Relaxed structures: Nb11AsTe4

A second As atom was put on Nb sites at different distances from the first, in As-doped Nb3Te. All runs used one cell of 16 atoms, in which the atoms and the lattice relaxed.

Nb11AsTe4 (Cm), relaxed in r2SCAN:
{"group": "Cm", "cell": {"a": 10.303, "b": 10.635, "c": 7.443, "beta": 132.73}, "sites": [["As", "2a", 0.4409, 0, 0.1168], ["Nb", "2a", 0.1001, 0.5, 0.9598], ["Nb", "2a", 0.1527, 0, 0.0256], ["Nb", "2a", 0.3818, 0.5, 0.0141], ["Nb", "4b", 0.1157, 0.2524, 0.238], ["Nb", "4b", 0.3636, 0.2493, 0.7274], ["Nb", "4b", 0.4823, 0.3724, 0.4741], ["Nb", "4b", 0.4981, 0.1259, 0.4915], ["Te", "2a", 0.2406, 0, 0.4972], ["Te", "2a", 0.2993, 0.5, 0.5752], ["Te", "4b", 0.2366, 0.2567, 0.9788]]}

Nb11AsTe4 (Cm), relaxed in PBEsol:
{"group": "Cm", "cell": {"a": 10.257, "b": 10.527, "c": 7.369, "beta": 133.04}, "sites": [["As", "2a", 0.4348, 0, 0.1069], ["Nb", "2a", 0.1027, 0.5, 0.9638], ["Nb", "2a", 0.1484, 0, 0.0205], ["Nb", "2a", 0.3801, 0.5, 0.0107], ["Nb", "4b", 0.1168, 0.2534, 0.2396], ["Nb", "4b", 0.365, 0.2496, 0.7308], ["Nb", "4b", 0.486, 0.3724, 0.4785], ["Nb", "4b", 0.4975, 0.1259, 0.4916], ["Te", "2a", 0.2415, 0, 0.4971], ["Te", "2a", 0.2935, 0.5, 0.5648], ["Te", "4b", 0.2381, 0.256, 0.9816]]}

Nb5AsTe2 (Cm), close pair, relaxed in r2SCAN:
{"group": "Cm", "cell": {"a": 9.789, "b": 10.765, "c": 7.745, "beta": 129.19}, "sites": [["As", "2a", 0.2116, 0.5, 0.1752], ["As", "2a", 0.4631, 0.5, 0.1752], ["Nb", "2a", 0.1038, 0, 0.9816], ["Nb", "2a", 0.3773, 0, 0.9816], ["Nb", "4b", 0.0074, 0.1244, 0.5153], ["Nb", "4b", 0.104, 0.25, 0.2085], ["Nb", "4b", 0.3423, 0.25, 0.6851], ["Nb", "4b", 0.4446, 0.1294, 0.3897], ["Te", "2a", 0.262, 0.5, 0.6048], ["Te", "2a", 0.3422, 0, 0.6047], ["Te", "4b", 0.2219, 0.2372, 0.9442]]}

Nb5AsTe2 (Cm), close pair, relaxed in PBEsol:
{"group": "Cm", "cell": {"a": 9.795, "b": 10.626, "c": 7.648, "beta": 129.82}, "sites": [["As", "2a", 0.0375, 0.5, 0.8312], ["As", "2a", 0.2921, 0.5, 0.8312], ["Nb", "2a", 0.1239, 0, 0.0199], ["Nb", "2a", 0.3945, 0, 0.0199], ["Nb", "4b", 0.0527, 0.1304, 0.6069], ["Nb", "4b", 0.1529, 0.25, 0.3074], ["Nb", "4b", 0.3944, 0.25, 0.7904], ["Nb", "4b", 0.4917, 0.1244, 0.4849], ["Te", "2a", 0.1607, 0, 0.4011], ["Te", "2a", 0.2389, 0.5, 0.401], ["Te", "4b", 0.2762, 0.2408, 0.054]]}

Nb5AsTe2 (P1), middle pair, relaxed in r2SCAN:
16
Lattice="-5.3191 5.4381 0.027 5.1658 -0.1726 -5.4663 0.0563 -5.411 -5.5885" pbc="T T T"
As 1.269 -0.724 -8.379
Nb -1.255 -0.274 -8.413
Te 2.643 -3.33 -8.198
Nb 0.008 -2.705 -7.01
Nb -0.279 2.65 -6.846
Nb 2.529 -1.439 -5.774
Te 0.076 -0.055 -5.557
Nb -2.689 -1.103 -5.491
Nb 2.566 1.363 -5.309
As -2.333 1.569 -5.028
Nb -0.158 -2.618 -4.256
Nb 0.008 2.64 -4.145
Nb 1.186 -0.235 -2.881
Nb -1.455 0.275 -2.809
Te -2.799 2.772 -2.332
Te -0.088 0.08 -0.192

Nb5AsTe2 (P1), middle pair, relaxed in PBEsol:
16
Lattice="-5.2566 5.3761 0.0302 5.1186 -0.1611 -5.3921 0.0456 -5.3628 -5.5123" pbc="T T T"
As 1.253 -0.692 -8.251
Nb -1.253 -0.254 -8.291
Te 2.617 -3.242 -8.104
Nb 0 -2.691 -6.9
Nb -0.246 2.62 -6.749
Nb 2.508 -1.414 -5.671
Te 0.059 -0.055 -5.478
Nb -2.651 -1.126 -5.415
Nb 2.538 1.33 -5.261
As -2.36 1.519 -4.978
Nb -0.108 -2.608 -4.179
Nb -0.019 2.612 -4.078
Nb 1.188 -0.2 -2.831
Nb -1.433 0.244 -2.768
Te -2.759 2.735 -2.341
Te -0.071 0.072 -0.173

Nb5AsTe2 (Pm), far pair, relaxed in r2SCAN:
{"group": "Pm", "cell": {"a": 4.931, "b": 5.347, "c": 5.863, "beta": 91.89}, "sites": [["As", "1a", 0.2676, 0, 0.8665], ["Nb", "1a", 0.7769, 0, 0.0136], ["Nb", "1b", 0.4964, 0.5, 0.7806], ["Nb", "1b", 0.5021, 0.5, 0.3154], ["Nb", "2c", 0.9876, 0.2536, 0.5305], ["Te", "1a", 0.4842, 0, 0.4012], ["Te", "1b", 0.9933, 0.5, 0.0575]]}

Nb5AsTe2 (Pm), far pair, relaxed in PBEsol:
{"group": "Pm", "cell": {"a": 4.922, "b": 5.29, "c": 5.732, "beta": 91.93}, "sites": [["As", "1a", 0.2686, 0, 0.8744], ["Nb", "1a", 0.7772, 0, 0.0154], ["Nb", "1b", 0.4975, 0.5, 0.7786], ["Nb", "1b", 0.5008, 0.5, 0.3069], ["Nb", "2c", 0.987, 0.2544, 0.531], ["Te", "1a", 0.4827, 0, 0.4086], ["Te", "1b", 0.9949, 0.5, 0.0499]]}
